Computed properties of RuTaAl2 (I4/mmm)

RuTaAl2 was modelled from TiTaAl2 (I4/mmm; itself made from TiAl by substitution) by replacing Ti by Ru.

How was it computed?
Our DFT code relaxed the cell in PBEsol, with our DFT code's soft PAW datasets, plane waves to 420 eV, Gaussian smearing of 0.1 eV. A copy was also relaxed with the machine-learned potential PET-OMAD-S.

Computing times, on virtual CPUs of a shared Intel Xeon (Granite Rapids) server
Method | k-points | One run
PBEsol (our DFT code) | 12×12×12 | 33 s on 1 CPU
TPSS (VASP) | 12×12×12 | not given
PET-OMAD-S | n/a | under 1 s on 1 CPU
One run is the wall time to compute the 4-atom cell from scratch, at fixed geometry with those k-points, plus any analysis of its bands, orbitals and charges, which differs between methods.

A machine-learned potential finds that this structure, once disturbed, distorts and gains at least 102 meV per atom. The plasma energy is the unscreened one, from the bands' slopes on the Fermi surface, which was sampled on a fine grid of its own, and not on the k-mesh. It is not the plasmon's energy, which is shifted by transitions between bands. Among metals that have been measured, Drude fits to optical data mostly come within 10% of such values for simple and noble metals. They are up to about 40% lower for transition metals and their compounds, and lower still for strongly correlated ones. The mean over directions is a root mean square. Spin-orbit coupling can matter with Ta: in tests on metals with 5d elements, it lowered the plasma energy by 5% typically and 17% at most. The product ρλ of resistivity and mean free path follows from the Fermi surface alone, which was sampled on a fine grid of its own, and not on the k-mesh. It assumes one mean free path λ for all electrons, and gives neither ρ nor λ by itself. The smaller it is, the less resistivity a thin film's or wire's surfaces add. As a guide to real films it is rough: among metals that have been measured, fits to resistivity against thickness match it for some, and are larger for most, at times tenfold. The mean over directions is a harmonic one. Spin-orbit coupling can matter with Ta: in tests on W and Pt, it raised ρλ by 10 to 25%.

What does the calculation predict?
Method | Formation energy (eV/atom) | Volume per atom (Å³) | Drude plasma energy (mean over directions), in eV | Resistivity times mean free path, ρλ (mean over directions), in 10⁻¹⁶ Ω m²
PBEsol | −0.182 | 15.05 | 5.92 | 7.09
PET-OMAD-S | −0.225 | 15.06 | n/a | n/a

It has no band gap in PBEsol, and the states at the Fermi level are mainly Ta d and Ru d.

What is known of its stability?
At 0 K, PBEsol finds no imaginary vibration at the zone centre.

Where are the atoms?
data_RuTaAl2
_symmetry_space_group_name_H-M 'I4/mmm'
_symmetry_Int_Tables_number 139
_cell_length_a 3.877
_cell_length_b 3.877
_cell_length_c 8.01
_cell_angle_alpha 90
_cell_angle_beta 90
_cell_angle_gamma 90
loop_
_atom_site_label
_atom_site_fract_x
_atom_site_fract_y
_atom_site_fract_z
Al1 0 0.5 0.25
Ru1 0 0 0
Ta1 0 0 0.5